Relaxed structures: InI

Superlattices of InI and InBr were built with (001) interfaces. Each has n planes of I and then n of Br, and n was varied. Each stands free: its atoms and lattice relaxed, so the two kinds of layer share one in-plane lattice. The two pure crystals are given unstrained, in the same structure.

InI (Cmcm), relaxed in r2SCAN (VASP):
{"group": "Cmcm", "cell": {"a": 4.881, "b": 12.887, "c": 4.82}, "sites": [["I", "4c", 0, 0.1466, 0.75], ["In", "4c", 0, 0.3966, 0.75]]}

In2IBr (Amm2), 1 + 1 superlattice, relaxed in PBEsol (VASP):
{"group": "Amm2", "cell": {"a": 4.606, "b": 4.643, "c": 12.207}, "sites": [["Br", "2b", 0.5, 0, 0.8507], ["I", "2a", 0, 0, 0.1435], ["In", "2a", 0, 0, 0.4019], ["In", "2b", 0.5, 0, 0.6038]]}

In2IBr (Amm2), 1 + 1 superlattice, relaxed in r2SCAN (VASP):
{"group": "Amm2", "cell": {"a": 4.713, "b": 4.773, "c": 12.585}, "sites": [["Br", "2b", 0.5, 0, 0.8473], ["I", "2a", 0, 0, 0.1451], ["In", "2a", 0, 0, 0.3982], ["In", "2b", 0.5, 0, 0.6094]]}

In2IBr (C2/m), 2 + 2 superlattice, relaxed in PBEsol (VASP):
{"group": "C2/m", "cell": {"a": 12.306, "b": 4.608, "c": 9.178, "beta": 90.06}, "sites": [["Br", "4i", 0.1499, 0, 0.6219], ["I", "4i", 0.143, 0, 0.1254], ["In", "4i", 0.0963, 0.5, 0.8598], ["In", "4i", 0.1065, 0.5, 0.3873]]}

In2IBr (C2/m), 2 + 2 superlattice, relaxed in r2SCAN (VASP):
{"group": "C2/m", "cell": {"a": 12.73, "b": 4.722, "c": 9.41, "beta": 90.26}, "sites": [["Br", "4i", 0.1551, 0, 0.6207], ["I", "4i", 0.1432, 0, 0.1259], ["In", "4i", 0.1039, 0.5, 0.8577], ["In", "4i", 0.1091, 0.5, 0.3876]]}

In2IBr (Amm2), 3 + 3 superlattice, relaxed in PBEsol (VASP):
{"group": "Amm2", "cell": {"a": 13.76, "b": 4.614, "c": 12.298}, "sites": [["Br", "2a", 0, 0, 0.1501], ["Br", "4c", 0.1597, 0, 0.8505], ["I", "2b", 0.5, 0, 0.8562], ["I", "4c", 0.3269, 0, 0.1438], ["In", "2a", 0, 0, 0.3939], ["In", "2b", 0.5, 0, 0.5943], ["In", "4c", 0.1546, 0, 0.6058], ["In", "4c", 0.3204, 0, 0.4027]]}

In2IBr (Amm2), 3 + 3 superlattice, relaxed in r2SCAN (VASP):
{"group": "Amm2", "cell": {"a": 14.083, "b": 4.736, "c": 12.706}, "sites": [["Br", "2a", 0, 0, 0.1547], ["Br", "4c", 0.1591, 0, 0.8464], ["I", "2b", 0.5, 0, 0.8556], ["I", "4c", 0.3261, 0, 0.1451], ["In", "2a", 0, 0, 0.3906], ["In", "2b", 0.5, 0, 0.6016], ["In", "4c", 0.1541, 0, 0.61], ["In", "4c", 0.3198, 0, 0.3972]]}
